Relaxed structures: MgCdZn2Se4

In MgCdZn2Se4, one Se atom in 16 (next to 1 Cd, 1 Mg and 2 Zn) was replaced by P, As or Sb. All runs used one cell of 32 atoms, in which the atoms and the lattice relaxed.

MgCdZn2Se4 (Cm), relaxed in r2SCAN:
{"group": "Cm", "cell": {"a": 13.697, "b": 4.123, "c": 7.199, "beta": 99.78}, "sites": [["Cd", "2a", 0.0006, 0, 0.002], ["Mg", "2a", 0.2473, 0, 0.7444], ["Se", "2a", 0.057, 0, 0.669], ["Se", "2a", 0.072, 0.5, 0.2086], ["Se", "2a", 0.3046, 0.5, 0.9441], ["Se", "2a", 0.3161, 0, 0.4302], ["Zn", "2a", 0.2542, 0.5, 0.2561], ["Zn", "2a", 0.4983, 0, 0.4957]]}

P substituting for Se (next to 1 Cd, 1 Mg and 2 Zn) in MgCdZn2Se4 (Cm), 1 in 16, relaxed in r2SCAN:
32
Lattice="-6.8401 -6.1724 -0.0379 -5.6348 2.0564 -7.1118 8.0334 -2.0452 -7.025" pbc="T T T"
Cd -4.425 -6.164 -14.139
Se -3.714 -4.098 -12.678
Zn -1.281 -4.107 -12.341
Se -0.631 -2.057 -11.117
Zn -5.055 -4.231 -10.586
Zn 1.778 -1.924 -10.536
P -4.441 -6.163 -9.478
Se -4.477 -2.06 -9.465
Se 2.364 -4.095 -9.425
Mg -2.014 -6.164 -8.868
Mg -8.785 -4.119 -8.94
Mg -1.967 -2.052 -8.901
Se -1.396 -4.098 -7.476
Se -8.243 -2.058 -7.524
Se -1.38 0.001 -7.483
Se 5.447 -2.051 -7.428
Cd -5.564 -6.175 -7.228
Cd 1.208 -4.104 -7.053
Cd -5.633 -2.05 -7.095
Se -4.915 -4.133 -5.653
Se 1.933 -2.029 -5.605
Se -4.893 -0.005 -5.609
Zn -2.479 -4.11 -5.279
Zn -2.46 0.008 -5.275
Zn 4.366 -2.053 -5.224
Se -8.677 -4.115 -4.078
Se -1.836 -6.159 -4.048
Se -1.838 -2.052 -4.044
Zn -6.27 -4.115 -3.604
Zn 0.569 -2.055 -3.568
Se -5.667 -6.171 -2.375
Mg -3.166 -2.05 -1.819

P substituting for Se (next to 1 Cd, 1 Mg and 2 Zn) in MgCdZn2Se4 (Cm), 1 in 16, relaxed in PBEsol (doubtful: it relaxed to a cell whose proportions differ from the given one's by over 8%):
32
Lattice="-6.8003 -6.1326 -0.0365 -5.6012 2.0436 -7.0753 7.989 -2.0332 -6.992" pbc="T T T"
Cd -4.392 -6.126 -14.066
Se -3.692 -4.069 -12.619
Zn -1.274 -4.083 -12.279
Se -0.622 -2.044 -11.07
Zn -5.024 -4.203 -10.54
Zn 1.77 -1.913 -10.491
P -4.422 -6.123 -9.427
Se 2.341 -4.066 -9.38
Se -4.459 -2.05 -9.421
Mg -8.728 -4.096 -8.894
Mg -1.951 -2.038 -8.856
Mg -2.004 -6.124 -8.827
Se -8.183 -2.045 -7.472
Se -1.376 -4.073 -7.426
Se 5.427 -2.036 -7.378
Se -1.36 -0.001 -7.428
Cd -5.525 -6.134 -7.197
Cd -5.593 -2.042 -7.062
Cd 1.208 -4.074 -7.018
Se -4.886 -4.109 -5.625
Se 1.921 -2.012 -5.578
Se -4.87 -0.009 -5.583
Zn -2.466 -4.083 -5.251
Zn 4.337 -2.041 -5.197
Zn -2.452 0.009 -5.248
Se -8.624 -4.088 -4.063
Se -1.82 -6.12 -4.037
Se -1.827 -2.039 -4.031
Zn -6.234 -4.088 -3.588
Zn 0.564 -2.042 -3.552
Se -5.643 -6.131 -2.36
Mg -3.146 -2.035 -1.808

As substituting for Se (next to 1 Cd, 1 Mg and 2 Zn) in MgCdZn2Se4 (Cm), 1 in 16, relaxed in r2SCAN:
32
Lattice="-6.8508 -6.1928 -0.0464 -5.6522 2.0631 -7.137 8.0352 -2.0499 -7.0311" pbc="T T T"
Se -3.741 -4.11 -12.73
Zn -1.311 -4.126 -12.379
Se -0.666 -2.075 -11.154
Zn -5.102 -4.176 -10.656
Zn 1.739 -1.996 -10.59
As -4.45 -6.181 -9.514
Se -4.496 -2.048 -9.493
Se 2.358 -4.127 -9.444
Mg -8.812 -4.128 -8.975
Mg -1.959 -6.181 -8.858
Mg -1.983 -2.059 -8.926
Se -8.27 -2.066 -7.558
Se -1.394 -4.093 -7.487
Se -1.401 0.003 -7.507
Se 5.46 -2.071 -7.431
Cd 1.213 -4.109 -7.068
Cd -5.66 -2.053 -7.127
Cd 1.238 -0.005 -7.132
Cd -5.624 2.051 -7.099
Se -4.933 -4.128 -5.673
Se 1.936 -2.046 -5.603
Se -4.903 -0.013 -5.636
Zn -2.496 -4.111 -5.296
Zn -2.471 0.005 -5.287
Zn 4.372 -2.058 -5.23
Se -1.864 -6.167 -4.071
Se -8.694 -4.131 -4.105
Se -1.844 -2.055 -4.056
Zn -6.285 -4.136 -3.62
Zn 0.565 -2.053 -3.569
Se -5.678 -6.189 -2.389
Mg -3.171 -2.058 -1.829

As substituting for Se (next to 1 Cd, 1 Mg and 2 Zn) in MgCdZn2Se4 (Cm), 1 in 16, relaxed in PBEsol (doubtful: it relaxed to a cell whose proportions differ from the given one's by over 8%):
32
Lattice="-6.8098 -6.1572 -0.0454 -5.6178 2.0515 -7.1004 7.9877 -2.0379 -6.9961" pbc="T T T"
Se -3.72 -4.085 -12.67
Zn -1.305 -4.103 -12.314
Se -0.66 -2.062 -11.105
Zn -5.073 -4.147 -10.608
Zn 1.728 -1.988 -10.543
As -4.43 -6.144 -9.466
Se 2.333 -4.101 -9.4
Se -4.479 -2.038 -9.448
Mg -8.754 -4.107 -8.926
Mg -1.969 -2.047 -8.879
Mg -1.945 -6.144 -8.812
Se -8.209 -2.054 -7.506
Se -1.382 0.002 -7.453
Se -1.374 -4.069 -7.434
Se 5.438 -2.058 -7.379
Cd -5.572 -6.162 -7.146
Cd -5.619 -2.043 -7.092
Cd -5.583 2.038 -7.061
Cd 1.213 -4.083 -7.032
Se -4.905 -4.105 -5.647
Se 1.923 -2.032 -5.577
Se -4.877 -0.015 -5.61
Zn -2.485 -4.086 -5.266
Zn -2.461 0.004 -5.258
Zn 4.343 -2.047 -5.2
Se -1.851 -6.132 -4.058
Se -8.642 -4.107 -4.092
Se -1.833 -2.043 -4.042
Zn -6.25 -4.113 -3.605
Zn 0.559 -2.04 -3.553
Se -5.653 -6.153 -2.377
Mg -3.152 -2.045 -1.817

Sb substituting for Se (next to 1 Cd, 1 Mg and 2 Zn) in MgCdZn2Se4 (Cm), 1 in 16, spin-polarized, relaxed in r2SCAN:
32
Lattice="-6.8174 -6.2465 -0.0421 -5.6202 2.0808 -7.2114 8.0099 -2.0782 -7.1251" pbc="T T T"
Se -3.723 -4.117 -12.976
Zn -1.309 -4.17 -12.547
Se -0.656 -2.124 -11.301
Zn -5.035 -4.056 -10.905
Zn 1.785 -2.191 -10.864
Sb -4.555 -6.246 -9.643
Se 2.345 -4.21 -9.554
Se -4.438 -2.037 -9.606
Mg -8.748 -4.176 -9.064
Mg -1.926 -2.053 -9.028
Mg -1.75 -6.239 -8.885
Se -1.409 -4.102 -7.553
Se -8.235 -2.1 -7.643
Se -1.342 0.008 -7.583
Se 5.418 -2.128 -7.512
Cd -5.621 -2.138 -7.257
Cd 1.221 -4.077 -7.175
Cd -5.589 2.052 -7.163
Cd -5.51 -6.242 -7.064
Se -4.878 -0.072 -5.795
Se -4.926 -4.116 -5.655
Se 1.931 -2.1 -5.595
Zn -2.461 -0.018 -5.374
Zn -2.493 -4.13 -5.327
Zn 4.366 -2.087 -5.277
Se -1.86 -6.211 -4.131
Se -8.708 -4.174 -4.143
Se -1.84 -2.064 -4.093
Zn -6.28 -4.191 -3.619
Zn 0.562 -2.055 -3.566
Se -5.656 -6.242 -2.393
Mg -3.156 -2.101 -1.851

Sb substituting for Se (next to 1 Cd, 1 Mg and 2 Zn) in MgCdZn2Se4 (Cm), 1 in 16, spin-polarized, relaxed in PBEsol (doubtful: it relaxed to a cell whose proportions differ from the given one's by over 8%):
32
Lattice="-6.7772 -6.2145 -0.0384 -5.5795 2.0659 -7.1691 7.9606 -2.0613 -7.0895" pbc="T T T"
Se -3.696 -4.097 -12.906
Zn -1.298 -4.148 -12.476
Se -0.648 -2.11 -11.247
Zn -4.992 -4.036 -10.839
Zn 1.772 -2.174 -10.797
Sb -4.51 -6.214 -9.589
Se -4.416 -2.027 -9.551
Se 2.318 -4.187 -9.506
Mg -8.683 -4.158 -9.008
Mg -1.907 -2.041 -8.977
Mg -1.748 -6.196 -8.839
Se -8.17 -2.091 -7.584
Se -1.388 -4.073 -7.493
Se 5.392 -2.11 -7.461
Se -1.33 0.006 -7.522
Cd -5.576 -2.126 -7.211
Cd 1.221 -4.053 -7.134
Cd -5.547 2.039 -7.124
Cd -5.481 -6.215 -7.042
Se -4.85 -0.071 -5.759
Se -4.897 -4.105 -5.631
Se 1.919 -2.082 -5.57
Zn -2.48 -4.11 -5.293
Zn -2.45 -0.018 -5.336
Zn 4.339 -2.07 -5.248
Se -1.841 -6.181 -4.111
Se -8.651 -4.155 -4.13
Se -1.83 -2.054 -4.077
Zn -6.244 -4.174 -3.602
Zn 0.556 -2.041 -3.551
Se -5.631 -6.21 -2.378
Mg -3.137 -2.088 -1.838
